Tetragonal Y4Zr4PbSb3 from first principles

Y4Zr4PbSb3 was modelled from YZrBi (P4/nmm) by replacing Bi by Pb, then replacing 75% of the Pb by Sb in an ordered pattern.

Method
We optimised the atoms and lattice with plane-wave r2SCAN, keeping the symmetry. For comparison we relaxed it with the hybrid HSE06, PBEsol and the machine-learned potential PET-MAD-S 1.6.

Computing times, on virtual CPUs of a shared Intel Xeon server
Method | k-points | One run
r2SCAN | 5×5×5 | 4.7 min on 1 CPU
PBEsol | 5×5×5 | 2.6 min on 1 CPU
HSE06 | 5×5×5 | 3.2 min on 8 CPUs
HSE12s | 5×5×5 | 3.6 min on 8 CPUs
PET-MAD-S 1.6 | n/a | under 1 s on 1 CPU
One run is the wall time to compute the 12-atom cell from scratch, at fixed geometry with those k-points, plus any analysis of its bands, orbitals and charges, which differs between methods.

HSE06 tends to make a metal's bands too wide and its moments too large, so a GGA is often nearer to measurement. The density of states is a broadened average over interpolated bands, and can be 20% or more from the value at the Fermi level itself.

Structure
The crystal is tetragonal, I4mm (No. 107), with a = 6.142 Å, c = 16.463 Å. Its sites are Y 4b (0, 1/2, 0.4244), 2a (0, 0, 0.5760), 2a (0, 0, 0.0775); Zr 8c (0.250, 0.250, 0.2491); Sb 4b (0, 1/2, 0.1176), 2a (0, 0, 0.3817); Pb 2a (0, 0, 0.8845).

Properties
Property | r2SCAN | HSE06 | PBEsol | PET-MAD-S 1.6
Formation energy (eV/atom) | −0.870 | −0.878 | −0.789 | −0.871
Volume per atom (Å³) | 25.88 | 25.67 | 24.93 | 25.98
Bulk modulus (GPa) | n/a | n/a | n/a | 69
Density of states within 0.4 eV of E_F (states/eV per atom) | 0.76 | 0.63 | 0.84 | n/a

It has no band gap in r2SCAN, and the states at the Fermi level are mainly Y d and Zr d. It has none in HSE06 or HSE12s either.

Stability
At 0 K, r2SCAN finds no imaginary vibration at the zone centre.